Computed properties of Ag4SeS (R-3m)

This crystal was derived from In2S (R-3m) by making a 2 + 2 superlattice of S and Se (0001) planes, then replacing In by Ag.

Structure relaxed by PBEsol in a DFT program. Relaxed separately: the machine-learned potential MACE-MPA-0 and r2SCAN.

Computing times, on virtual CPUs of a shared Intel Xeon server
Method | k-points | One run
PBEsol | 9×9×9 | 2.8 min on 2 CPUs
r2SCAN | 9×9×9 | 70 s on 2 CPUs
HSE06 | 9×9×9 | 3.1 min on 16 CPUs
MACE-MPA-0 | n/a | under 1 s on 1 CPU
One run is the wall time to compute the 12-atom cell from scratch, at fixed geometry with those k-points, plus any analysis of its bands, orbitals and charges, which differs between methods.

The cell's proportions changed by 73% as it relaxed. A machine-learned potential finds that this structure, once disturbed, distorts and gains at least 78 meV per atom. The formation energy's elemental references include the S8 molecule.

Trigonal, R-3m (No. 166, hexagonal axes), with a = 4.293 Å, c = 42.872 Å
Se 6c (0, 0, 0.0417)
S 6c (0, 0, 0.4610)
Ag 6c (0, 0, 0.3159), 6c (0, 0, 0.1845), 6c (0, 0, 0.4018), 6c (0, 0, 0.1061)

At 0 K, MACE-MPA-0 finds a vibration that is very soft or unstable. In PBEsol it is unstable against its elements.

Property | Method and value
Formation energy (eV/atom) | PBEsol gives 0.044, MACE-MPA-0 gives 0.009, r2SCAN gives −0.049
Volume per atom (Å³) | PBEsol gives 19.01, MACE-MPA-0 gives 20.57, r2SCAN gives 20.07

It has no band gap in PBEsol. It has none in HSE06 either.